Crystal record: Ga4Bi3Sb (I4mm)

Ga4Bi3Sb was built from InBi (P4/nmm) by replacing In by Ga, then replacing 25% of the Bi by Sb in an ordered pattern.

The geometry is from PBE (420 eV cutoff) under symmetry constraints.

Computing times, on virtual CPUs of a shared Intel Xeon (Granite Rapids) server
Method | k-points | One run
PBE | 7×7×7 | 2.2 min on 1 CPU
One run is the wall time to compute the 8-atom cell from scratch, at fixed geometry with those k-points, plus any analysis of its bands, orbitals and charges, which differs between methods.

The density of states is a broadened average over interpolated bands, and can be 20% or more from the value at the Fermi level itself.

The crystal is tetragonal (I4mm). Its primitive cell in POSCAR format:
Ga4Bi3Sb
1.0
-4.65 4.65 0
-4.65 -4.65 0
4.65 0 5.0288
Ga Sb Bi
4 1 3
Direct
0.0005 0.5025 0.0029
0.5025 0.0005 0.0029
0.0005 0.0005 0.0029
0.5025 0.5025 0.0029
0.9209 0.9209 0.3417
0.4326 0.4326 0.3651
0.5704 0.0704 0.6407
0.0704 0.5704 0.6407

Property | PBE
Formation energy (eV/atom) | 0.041
Volume per atom (Å³) | 27.18
Bulk modulus (GPa) | 34
Density of states within 0.4 eV of E_F (states/eV per atom) | 0.37
Shear modulus (GPa) | 11
Debye temperature from elasticity (K) | 135

It has no band gap in PBE, and the states at the Fermi level are mainly Bi p and Ga p. r2SCAN in a DFT program has no result, as it relaxes the crystal to another structure. The machine-learned potential PET-MAD-S 1.6 has no result, as it relaxes the crystal to another structure.

At 0 K, PBE finds no imaginary vibration at the zone centre. In PBE it is unstable against its elements.